Relaxed structures: CoCu2Al4

In CoCu2Al4, one Cu atom in 10 was replaced by Ni, Ag or Au. All runs used one cell of 35 atoms, in which the atoms and the lattice relaxed.

Ni substituting for Cu in CoCu2Al4 (C2/m), 1 in 10, relaxed in r2SCAN:
35
Lattice="0.5775 0 -7.9251 4.1751 -6.9294 0.0984 -4.1751 -6.9294 -0.0984" pbc="T T T"
Co 0.594 -11.092 -7.917
Co 0.594 -2.767 -7.917
Al -1.208 -9.699 -6.912
Al -1.219 -6.929 -6.899
Al -1.208 -4.16 -6.912
Al 2.983 -8.308 -6.823
Al 2.983 -5.551 -6.823
Cu 1.064 -12.473 -5.656
Cu 1.059 -9.678 -5.673
Cu 1.075 -6.929 -5.691
Cu 1.059 -4.181 -5.673
Cu 1.064 -1.386 -5.656
Al -0.84 -11.088 -4.586
Al -0.834 -8.31 -4.564
Al -0.834 -5.549 -4.564
Al -0.84 -2.771 -4.586
Al 3.353 -6.929 -4.473
Al -2.767 -6.929 -3.409
Al 1.389 -11.08 -3.331
Al 1.388 -8.305 -3.322
Al 1.388 -5.554 -3.322
Al 1.389 -2.779 -3.331
Ni -0.49 -6.929 -2.396
Cu -0.493 -12.474 -2.238
Cu -0.491 -9.705 -2.249
Cu -0.491 -4.154 -2.249
Cu -0.493 -1.385 -2.238
Al -2.338 -8.296 -1.123
Al -2.338 -5.563 -1.123
Al 1.787 -9.703 -1.007
Al 1.737 -6.929 -1.024
Al 1.787 -4.156 -1.007
Co -4.158 -6.929 -0.115
Co -0.004 -8.308 -0.006
Co -0.004 -5.551 -0.006

Ni substituting for Cu in CoCu2Al4 (C2/m), 1 in 10, relaxed in PBEsol:
35
Lattice="0.5773 0 -7.9476 4.1549 -6.9374 0.0973 -4.1549 -6.9374 -0.0973" pbc="T T T"
Co 0.596 -11.106 -7.938
Co 0.596 -2.769 -7.938
Al -1.201 -9.71 -6.931
Al -1.212 -6.937 -6.916
Al -1.201 -4.165 -6.931
Al 2.97 -8.317 -6.844
Al 2.97 -5.557 -6.844
Cu 1.06 -12.486 -5.679
Cu 1.056 -9.685 -5.697
Cu 1.071 -6.937 -5.718
Cu 1.056 -4.19 -5.697
Cu 1.06 -1.389 -5.679
Al -0.832 -11.1 -4.604
Al -0.828 -8.318 -4.578
Al -0.828 -5.557 -4.578
Al -0.832 -2.775 -4.604
Al 3.34 -6.937 -4.492
Al -2.759 -6.937 -3.414
Al 1.381 -11.092 -3.337
Al 1.383 -8.315 -3.329
Al 1.383 -5.56 -3.329
Al 1.381 -2.782 -3.337
Ni -0.49 -6.937 -2.398
Cu -0.49 -12.488 -2.234
Cu -0.487 -9.714 -2.247
Cu -0.487 -4.161 -2.247
Cu -0.49 -1.387 -2.234
Al -2.323 -8.305 -1.127
Al -2.323 -5.57 -1.127
Al 1.78 -9.715 -1.012
Al 1.727 -6.937 -1.031
Al 1.78 -4.16 -1.012
Co -4.137 -6.937 -0.114
Co -0.004 -8.318 -0.006
Co -0.004 -5.557 -0.006

Ni substituting for Cu in CoCu2Al4 (C2/m), 1 in 10, relaxed in HSE06:
35
Lattice="0.548 0 -8.0113 4.178 -6.979 0.1152 -4.178 -6.979 -0.1152" pbc="T T T"
Co 0.568 -11.166 -8.007
Co 0.568 -2.792 -8.007
Al -1.208 -9.773 -7.02
Al -1.225 -6.979 -6.995
Al -1.208 -4.185 -7.02
Al 3.004 -8.364 -6.92
Al 3.004 -5.594 -6.92
Cu 1.045 -9.731 -5.759
Cu 1.068 -6.979 -5.784
Cu 1.045 -4.227 -5.759
Cu 1.05 -12.554 -5.727
Cu 1.05 -1.404 -5.727
Al -0.865 -11.164 -4.647
Al -0.856 -8.368 -4.616
Al -0.856 -5.59 -4.616
Al -0.865 -2.794 -4.647
Al 3.343 -6.979 -4.507
Al 1.371 -11.158 -3.356
Al -2.783 -6.979 -3.438
Al 1.371 -2.8 -3.356
Al 1.379 -8.362 -3.346
Al 1.379 -5.596 -3.346
Ni -0.497 -6.979 -2.455
Cu -0.508 -9.781 -2.258
Cu -0.508 -4.177 -2.258
Cu -0.512 -12.57 -2.227
Cu -0.512 -1.388 -2.227
Al -2.359 -8.352 -1.121
Al -2.359 -5.606 -1.121
Al 1.753 -9.769 -0.989
Al 1.673 -6.979 -1.01
Al 1.753 -4.189 -0.989
Co -4.139 -6.979 -0.118
Co -0.013 -8.367 -0.009
Co -0.013 -5.591 -0.009

Ag substituting for Cu in CoCu2Al4 (C2/m), 1 in 10, relaxed in r2SCAN:
35
Lattice="0.5978 0 -8.0054 4.199 -6.9618 0.0906 -4.199 -6.9618 -0.0906" pbc="T T T"
Co 0.586 -11.131 -7.988
Co 0.586 -2.792 -7.988
Co 0.626 -8.371 -7.939
Co 4.781 -6.962 -7.895
Co 0.626 -5.552 -7.939
Al -1.201 -9.752 -6.993
Al -1.193 -6.962 -7.007
Al -1.201 -4.171 -6.993
Al 2.997 -8.361 -6.884
Al 2.997 -5.562 -6.884
Cu 1.087 -12.533 -5.739
Cu 1.098 -9.761 -5.723
Cu 1.089 -6.962 -5.714
Cu 1.098 -4.163 -5.723
Cu 1.087 -1.39 -5.739
Al -0.817 -8.365 -4.687
Al -0.817 -5.559 -4.687
Al -0.796 -11.127 -4.642
Al 3.368 -6.962 -4.565
Al -0.796 -2.796 -4.642
Al -2.818 -6.962 -3.508
Al 1.439 -11.155 -3.372
Al 1.451 -8.397 -3.41
Al 1.451 -5.527 -3.41
Al 1.439 -2.768 -3.372
Cu -0.497 -12.532 -2.282
Cu -0.489 -9.792 -2.26
Cu -0.489 -4.132 -2.26
Cu -0.497 -1.392 -2.282
Ag -0.496 -6.962 -2.25
Al -2.477 -8.374 -1.097
Al -2.477 -5.549 -1.097
Al 1.783 -9.739 -1.023
Al 1.847 -6.962 -0.999
Al 1.783 -4.185 -1.023

Ag substituting for Cu in CoCu2Al4 (C2/m), 1 in 10, relaxed in PBEsol:
35
Lattice="0.5972 0 -8.0214 4.1795 -6.9741 0.0897 -4.1795 -6.9741 -0.0897" pbc="T T T"
Co 0.588 -11.15 -8.003
Co 0.624 -8.387 -7.96
Co 0.624 -5.561 -7.96
Co 0.588 -2.798 -8.003
Co 4.762 -6.974 -7.914
Al -1.194 -9.769 -7.004
Al -1.184 -6.974 -7.018
Al -1.194 -4.18 -7.004
Al 2.986 -8.376 -6.899
Al 2.986 -5.572 -6.899
Cu 1.084 -12.556 -5.761
Cu 1.084 -1.392 -5.761
Cu 1.094 -9.776 -5.744
Cu 1.086 -6.974 -5.739
Cu 1.094 -4.173 -5.744
Al -0.791 -11.146 -4.654
Al -0.811 -8.378 -4.696
Al -0.811 -5.57 -4.696
Al -0.791 -2.802 -4.654
Al 3.354 -6.974 -4.579
Al -2.809 -6.974 -3.507
Al 1.43 -11.175 -3.375
Al 1.442 -8.412 -3.416
Al 1.442 -5.536 -3.416
Al 1.43 -2.774 -3.375
Cu -0.496 -12.552 -2.274
Cu -0.488 -9.805 -2.253
Ag -0.494 -6.974 -2.252
Cu -0.488 -4.143 -2.253
Cu -0.496 -1.396 -2.274
Al -2.46 -8.389 -1.098
Al -2.46 -5.56 -1.098
Al 1.776 -9.757 -1.026
Al 1.837 -6.974 -1.003
Al 1.776 -4.191 -1.026

Ag substituting for Cu in CoCu2Al4 (C2/m), 1 in 10, relaxed in HSE06:
35
Lattice="0.5661 0 -8.0888 4.1987 -7.0257 0.1081 -4.1987 -7.0257 -0.1081" pbc="T T T"
Co 0.559 -11.235 -8.065
Co 0.559 -2.816 -8.065
Co 0.606 -8.444 -8.033
Co 4.743 -7.026 -7.958
Co 0.606 -5.608 -8.033
Al -1.189 -9.833 -7.104
Al -1.181 -7.026 -7.115
Al -1.189 -4.218 -7.104
Al 2.997 -8.442 -6.972
Al 2.997 -5.61 -6.972
Cu 1.069 -12.648 -5.817
Cu 1.083 -9.843 -5.801
Cu 1.073 -7.026 -5.798
Cu 1.083 -4.208 -5.801
Cu 1.069 -1.403 -5.817
Al -0.815 -11.218 -4.699
Al -0.838 -8.436 -4.743
Al -0.838 -5.615 -4.743
Al -0.815 -2.833 -4.699
Al 3.343 -7.026 -4.603
Al -2.835 -7.026 -3.559
Al 1.425 -11.263 -3.393
Al 1.435 -8.482 -3.438
Al 1.435 -5.569 -3.438
Al 1.425 -2.789 -3.393
Cu -0.518 -12.65 -2.284
Cu -0.506 -9.884 -2.254
Ag -0.514 -7.026 -2.271
Cu -0.506 -4.168 -2.254
Cu -0.518 -1.402 -2.284
Al -2.518 -8.443 -1.095
Al -2.518 -5.609 -1.095
Al 1.75 -9.832 -0.999
Al 1.812 -7.026 -0.972
Al 1.75 -4.219 -0.999

Au substituting for Cu in CoCu2Al4 (C2/m), 1 in 10, relaxed in r2SCAN:
35
Lattice="0.6062 0 -8.0106 4.1938 -6.962 0.0859 -4.1938 -6.962 -0.0859" pbc="T T T"
Co 0.603 -11.132 -7.982
Co 0.626 -8.363 -7.969
Co 0.626 -5.562 -7.969
Co 0.603 -2.792 -7.982
Co 4.797 -6.962 -7.905
Al -1.191 -9.751 -6.996
Al -1.193 -6.962 -6.99
Al -1.191 -4.173 -6.996
Al 3.007 -8.359 -6.896
Al 3.007 -5.566 -6.896
Cu 1.09 -12.533 -5.728
Cu 1.101 -9.742 -5.731
Cu 1.095 -6.962 -5.735
Cu 1.101 -4.182 -5.731
Cu 1.09 -1.391 -5.728
Al -0.813 -8.366 -4.683
Al -0.813 -5.558 -4.683
Al -0.796 -11.123 -4.65
Al 3.362 -6.962 -4.567
Al -0.796 -2.802 -4.65
Al -2.816 -6.962 -3.496
Al 1.434 -11.148 -3.374
Al 1.452 -8.398 -3.406
Al 1.452 -5.526 -3.406
Al 1.434 -2.777 -3.374
Cu -0.492 -12.543 -2.273
Cu -0.488 -9.821 -2.255
Au -0.494 -6.962 -2.304
Cu -0.488 -4.103 -2.255
Cu -0.492 -1.381 -2.273
Al -2.452 -8.368 -1.096
Al -2.452 -5.556 -1.096
Al 1.786 -9.744 -1.023
Al 1.834 -6.962 -1.006
Al 1.786 -4.18 -1.023

Au substituting for Cu in CoCu2Al4 (C2/m), 1 in 10, relaxed in PBEsol:
35
Lattice="0.6057 0 -8.0298 4.1743 -6.9729 0.0849 -4.1743 -6.9729 -0.0849" pbc="T T T"
Co 0.606 -11.15 -7.999
Co 0.624 -8.377 -7.993
Co 0.624 -5.569 -7.993
Co 0.606 -2.796 -7.999
Co 0.604 0 -8.011
Al -1.182 -9.766 -7.011
Al -1.182 -6.973 -7.007
Al -1.182 -4.179 -7.011
Al 2.996 -8.372 -6.914
Al 2.996 -5.574 -6.914
Cu 1.088 -12.553 -5.755
Cu 1.098 -9.756 -5.755
Cu 1.092 -6.973 -5.764
Cu 1.098 -4.19 -5.755
Cu 1.088 -1.392 -5.755
Al -0.788 -11.137 -4.663
Al -0.807 -8.377 -4.696
Al -0.807 -5.569 -4.696
Al -0.788 -2.809 -4.663
Al 3.347 -6.973 -4.585
Al -2.81 -6.973 -3.5
Al 1.425 -11.168 -3.377
Al 1.444 -8.414 -3.414
Al 1.444 -5.532 -3.414
Al 1.425 -2.778 -3.377
Cu -0.493 -12.562 -2.261
Au -0.493 -6.973 -2.305
Cu -0.493 -1.383 -2.261
Cu -0.487 -9.832 -2.247
Cu -0.487 -4.114 -2.247
Al -2.437 -8.381 -1.097
Al -2.437 -5.565 -1.097
Al 1.778 -9.759 -1.026
Al 1.825 -6.973 -1.009
Al 1.778 -4.187 -1.026

Au substituting for Cu in CoCu2Al4 (C2/m), 1 in 10, relaxed in HSE06:
35
Lattice="0.5675 0 -8.0817 4.1933 -7.0255 0.1069 -4.1933 -7.0255 -0.1069" pbc="T T T"
Co 0.568 -11.232 -8.054
Co 0.595 -8.429 -8.051
Co 0.595 -5.622 -8.051
Co 0.568 -2.819 -8.054
Co 0.565 0 -8.052
Al -1.193 -9.836 -7.094
Al -1.198 -7.025 -7.08
Al -1.193 -4.215 -7.094
Al 3.002 -8.438 -6.971
Al 3.002 -5.613 -6.971
Cu 1.063 -12.643 -5.789
Cu 1.075 -9.81 -5.797
Cu 1.072 -7.025 -5.804
Cu 1.075 -4.241 -5.797
Cu 1.063 -1.408 -5.789
Al -0.822 -11.213 -4.704
Al -0.841 -8.435 -4.728
Al -0.841 -5.616 -4.728
Al -0.822 -2.838 -4.704
Al 3.336 -7.025 -4.594
Al -2.835 -7.025 -3.536
Al 1.414 -11.251 -3.393
Al 1.435 -8.479 -3.42
Al 1.435 -5.572 -3.42
Al 1.414 -2.8 -3.393
Cu -0.509 -12.659 -2.273
Cu -0.501 -9.908 -2.262
Au -0.511 -7.025 -2.324
Cu -0.501 -4.143 -2.262
Cu -0.509 -1.392 -2.273
Al -2.484 -8.433 -1.096
Al -2.484 -5.618 -1.096
Al 1.759 -9.837 -1.001
Al 1.8 -7.025 -0.981
Al 1.759 -4.214 -1.001
